Monoclinic Sr2LaTaO6 from first principles

This crystal was built from Ba2LaTaO6 (C2/m) by replacing Ba by Sr.

Our DFT code relaxed the cell in HSE06, with our DFT code's soft PAW datasets, plane waves to 420 eV, Gaussian smearing of 0.02 eV. A copy was also relaxed with r2SCAN (our DFT code) and the machine-learned potential SevenNet-0.

Computing times, on virtual CPUs of a shared AMD EPYC server
Method | k-points | One run
HSE06 (our DFT code) | 5×5×5 | 1.9 min on 2 CPUs
HSE06 (VASP) | 3×3×3 | not given
r2SCAN (our DFT code) | 5×5×5 | 58 s on 1 CPU
mBJ (VASP) | 5×5×5 | not given
v2-sregTM (VASP) | 5×5×5 | not given
DD-r2SCANH (VASP) | 3×3×3 | not given
HSE06+BSE (VASP) | 5×5×5 | not given
SevenNet-0 | n/a | under 1 s on 1 CPU
One run is the wall time to compute the 10-atom cell from scratch, at fixed geometry with those k-points, plus any analysis of its bands, orbitals and charges, which differs between methods. One run of DD-r2SCANH (VASP) leaves out the run for its permittivity. Semilocal runs correct the energies, forces and stresses of HSE06 (VASP) for a coarse k-mesh, and a single run's time leaves them out. The time of a method with +BSE in its name includes its semilocal bands and screening, but not the run whose gap it borrows.

A machine-learned potential finds that this structure, once disturbed, distorts and gains at least 14 meV per atom.

The crystal is monoclinic (C2/m). Its primitive cell in POSCAR format:
Sr2LaTaO6
1.0
5.0958 -2.9878 0.0414
5.0958 2.9878 0.0414
-3.3976 0 4.9398
O Sr La Ta
6 2 1 1
Direct
0.2779 0.2779 0.1704
0.7221 0.7221 0.8296
0.7955 0.3287 0.338
0.2045 0.6713 0.662
0.6713 0.2045 0.662
0.3287 0.7955 0.338
0.2458 0.2458 0.7238
0.7542 0.7542 0.2762
0 0 0
0.5 0.5 0.5

Sr has 5 O at 2.51 to 2.59 Å; La has 6 O at 2.37 to 2.41 Å; Ta has 6 O at 1.99 to 2.00 Å.

At 0 K, PBEsol in our DFT code finds no imaginary vibration at the zone centre, though SevenNet-0 finds it unstable, with imaginary vibration in a supercell of 80 atoms (down to 69i cm⁻¹).

Property | HSE06 | r2SCAN | SevenNet-0
Band gap (eV) | 5.16 | 4.15 | n/a
Formation energy (eV/atom) | −3.177 | −3.358 | −3.136
Volume per atom (Å³) | 15.13 | 15.18 | 15.51
Bulk modulus (GPa) | n/a | n/a | 120
Harmonic-mean electron mass (m_e) | n/a | 0.799 | n/a
Harmonic-mean hole mass (m_e) | n/a | 3.15 | n/a

In HSE06 the gap is indirect; the conduction edge is mainly Ta d and La d.